Computed properties of Ge2BiScS5 (P3m1)

Ge2BiScS5 was modelled from Ge2SbGaTe5 (P3m1; itself made from Ge2Sb2Te5 by substitution) by replacing Sb by Bi, then replacing Te by S, then replacing Ga by Sc.

How was it computed?
We optimised the atoms and lattice with plane-wave rev-vdW-DF2 in VASP, keeping the symmetry. We then ran G0W0@PBE (VASP) and LDA (GPAW) on the result.

Computing times, on virtual CPUs of a shared server
Method | k-points | One run
rev-vdW-DF2 (VASP) | 7×7×2 | not given
LDA (GPAW) | 7×7×2 | 3.8 min on 2 CPUs
G0W0@PBE (VASP) | 3×3×1 | not given
One run is the wall time to compute the 9-atom cell from scratch, at fixed geometry with those k-points, plus any analysis of its bands, orbitals and charges, which differs between methods.

The G0W0@PBE k-mesh misses a band edge, which was reached by a step of 0.28 eV along the rev-vdW-DF2 bands. Spin-orbit coupling is left out of the properties listed below, though the crystal holds Bi. The formation energy's elemental references include the S8 molecule.

Where are the atoms?
The crystal is trigonal (P3m1). Its primitive cell in extended XYZ format, in Å:
9
Lattice="-1.9211 3.3274 0 -1.9211 -3.3274 0 0 0 15.4033" pbc="T T T"
Sc 0 0 4.9
Ge -1.921 -1.109 13.9
Ge -1.921 1.109 1.622
Bi 0 0 10.396
S 0 0 0.132
S -1.921 1.109 12.426
S -1.921 -1.109 3.282
S -1.921 -1.109 8.869
S -1.921 1.109 6.087

What does the calculation predict?
Property | Method and value
Band gap (eV) | rev-vdW-DF2 gives 0.86, G0W0@PBE gives 1.19, LDA gives 0.81
Formation energy (eV/atom) | rev-vdW-DF2 gives −0.833
Volume per atom (Å³) | rev-vdW-DF2 gives 21.88
Harmonic-mean electron mass (m_e) | LDA gives 0.715
Harmonic-mean hole mass (m_e) | LDA gives 1.48

In rev-vdW-DF2 the gap is indirect; the conduction edge is mainly S p, Ge p and Bi p. Local-orbital LDA in the program GPAW disagrees on the harmonic-mean hole mass, giving 1.02 m_e.